Relaxed structures: NbMoS4

The amount of Bi in a sheet of strained NbMoS4 was varied, by putting it in place of one Mo atom in cells of 36 and 24 atoms. In each cell the atoms relaxed at a fixed lattice.

A sheet of NbMoS4, under -1% of biaxial strain in its plane, relaxed in PBE (VASP):
6
Lattice="3.244 0 0 0 5.623 0 0 0 16.1373" pbc="T T F"
S 0 1.894 6.496
S 1.622 4.651 6.522
Nb 1.622 0.951 8.07
Mo 0 3.729 8.07
S 0 1.894 9.645
S 1.622 4.651 9.618

A sheet of NbMoS4, under -1% of biaxial strain in its plane, relaxed in revPBE (Quantum ESPRESSO):
6
Lattice="3.244 0 0 0 5.623 0 0 0 16.1373" pbc="T T F"
S 0 1.894 6.488
S 1.622 4.65 6.515
Nb 1.622 0.95 8.07
Mo 0 3.73 8.07
S 1.622 4.65 9.625
S 0 1.894 9.652

Bi substituting for Mo in a sheet of NbMoS4, under -1% of biaxial strain in its plane, 16.7% Bi, relaxed in PBE (VASP):
36
Lattice="9.732 5.623 0 -9.732 5.623 0 0 0 16.1373" pbc="T T F"
S 0 1.629 6.425
S -3.206 1.936 6.516
S 3.206 1.936 6.516
S -4.963 4.699 6.481
S 4.963 4.699 6.481
S -1.902 4.783 6.457
S 1.902 4.783 6.457
S 0 7.451 6.502
S -3.306 7.553 6.466
S 3.306 7.553 6.466
S -1.602 10.19 6.481
S 1.602 10.19 6.481
Bi 0 3.749 8.07
Mo -3.411 3.789 8.07
Mo 3.411 3.789 8.07
Nb -8.087 6.417 8.07
Nb 8.087 6.417 8.07
Nb -4.899 6.574 8.07
Nb -1.725 6.649 8.07
Nb 1.725 6.649 8.07
Nb 4.899 6.574 8.07
Mo 0 9.303 8.07
Mo -3.23 9.371 8.07
Mo 3.23 9.371 8.07
S -3.206 1.936 9.625
S 3.206 1.936 9.625
S 0 7.451 9.638
S 0 1.629 9.715
S -4.963 4.699 9.659
S 4.963 4.699 9.659
S -1.902 4.783 9.683
S 1.902 4.783 9.683
S -3.306 7.553 9.674
S 3.306 7.553 9.674
S -1.602 10.19 9.659
S 1.602 10.19 9.659

Bi substituting for Mo in a sheet of NbMoS4, under -1% of biaxial strain in its plane, 25% Bi, relaxed in PBE (VASP):
24
Lattice="6.488 5.623 0 -6.488 5.623 0 0 0 16.1373" pbc="T T F"
S 0 1.658 6.416
S -1.898 4.81 6.431
S 1.898 4.81 6.431
S -4.946 4.587 6.464
S 4.946 4.587 6.464
S 0 7.442 6.489
S -3.323 7.586 6.497
S 3.323 7.586 6.497
Mo -3.367 3.797 8.07
Bi 0 3.769 8.07
Mo 3.367 3.797 8.07
Nb -4.873 6.44 8.07
Nb 4.873 6.44 8.07
Nb -1.714 6.627 8.07
Nb 1.714 6.627 8.07
Mo 0 9.301 8.07
S -3.323 7.586 9.643
S 3.323 7.586 9.643
S 0 1.658 9.725
S -4.946 4.587 9.676
S 4.946 4.587 9.676
S -1.898 4.81 9.709
S 1.898 4.81 9.709
S 0 7.442 9.651

Bi substituting for Mo in a sheet of NbMoS4, under -1% of biaxial strain in its plane, 25% Bi, relaxed in revPBE (Quantum ESPRESSO):
24
Lattice="6.488 5.623 0 -6.488 5.623 0 0 0 16.1373" pbc="T T F"
S 0 1.659 6.403
S -1.896 4.809 6.425
S 1.896 4.809 6.425
S -4.944 4.588 6.46
S 4.944 4.588 6.46
S 0 7.443 6.484
S -3.324 7.585 6.49
S 3.324 7.585 6.49
Mo -3.366 3.795 8.07
Bi 0 3.768 8.07
Mo 3.366 3.795 8.07
Nb -4.878 6.44 8.07
Nb 4.878 6.44 8.07
Nb -1.715 6.627 8.07
Nb 1.715 6.627 8.07
Mo 0 9.304 8.07
S 0 1.659 9.738
S -4.944 4.588 9.68
S 4.944 4.588 9.68
S -1.896 4.809 9.715
S 1.896 4.809 9.715
S 0 7.443 9.656
S -3.324 7.585 9.651
S 3.324 7.585 9.651
